Computed properties of Ga5N3O3 (Pmm2)

This crystal was modelled from Al5N3O3 (Pmm2) by replacing Al by Ga.

r2SCAN: meta-GGA DFT (our DFT code), gave the structure
HSE06: hybrid DFT (our DFT code), relaxed for itself
PBEsol: plane-wave DFT (our DFT code), relaxed for itself
MACE-MPA-0: machine-learned potential, relaxed for itself

Computing times, on virtual CPUs of a shared AMD EPYC server
Method | k-points | One run
r2SCAN (our DFT code) | 8×3×6 | 66 s on 1 CPU
PBEsol (our DFT code) | 8×3×6 | 36 s on 1 CPU
r2SCAN+D3(BJ) (our DFT code) | 8×3×6 | 35 s on 1 CPU
MS0 (VASP) | 8×3×6 | not given
r2SCAN50 (our DFT code) | 5×2×4 | 2.1 min on 1 CPU
HSE06 (our DFT code) | 5×2×4 | 70 s on 1 CPU
MACE-MPA-0 | n/a | under 1 s on 1 CPU
One run is the wall time to compute the 11-atom cell from scratch, at fixed geometry with those k-points, plus any analysis of its bands, orbitals and charges, which differs between methods. Semilocal runs correct the energies, forces and stresses of r2SCAN50 (our DFT code) and HSE06 (our DFT code) for a coarse k-mesh, and a single run's time leaves them out.

The HSE06 k-mesh is coarse, which can put its gap about 0.05 eV off.

data_Ga5N3O3
_symmetry_space_group_name_H-M 'Pmm2'
_symmetry_Int_Tables_number 25
_cell_length_a 3.161
_cell_length_b 9.536
_cell_length_c 4.497
_cell_angle_alpha 90
_cell_angle_beta 90
_cell_angle_gamma 90
loop_
_atom_site_label
_atom_site_fract_x
_atom_site_fract_y
_atom_site_fract_z
N1 0.5 0 0.2559
N2 0 0.1692 0.7539
O1 0 0.5 0.8175
O2 0.5 0.3122 0.2348
Ga1 0 0 0.0051
Ga2 0 0.3369 0.0061
Ga3 0.5 0.1651 0.5096

At 0 K, r2SCAN finds no imaginary vibration at the zone centre.

Property | r2SCAN | HSE06 | PBEsol | MACE-MPA-0
Band gap (eV) | 2.20 | 3.26 | 1.59 | n/a
Formation energy (eV/atom) | −1.223 | −1.124 | −1.121 | −1.169
Volume per atom (Å³) | 12.32 | 12.40 | 12.34 | 12.80
Mean static permittivity | 9.0 | n/a | 9.7 | n/a
Bulk modulus (GPa) | n/a | 121 | 113 | 96
Harmonic-mean electron mass (m_e) | 0.240 | 0.257 | 0.222 | n/a
Harmonic-mean hole mass (m_e) | n/a | 0.72 | n/a | n/a
Mean electronic permittivity | 4.28 | n/a | 4.69 | n/a

In r2SCAN the gap is direct; the valence edge is mainly O p; the conduction edge is mainly Ga s and N s. r2SCAN50 typically makes a semiconductor's gap 2.2 eV too wide. The hybrid r2SCAN50 in our DFT code disagrees on the band gap, giving 6.47 eV.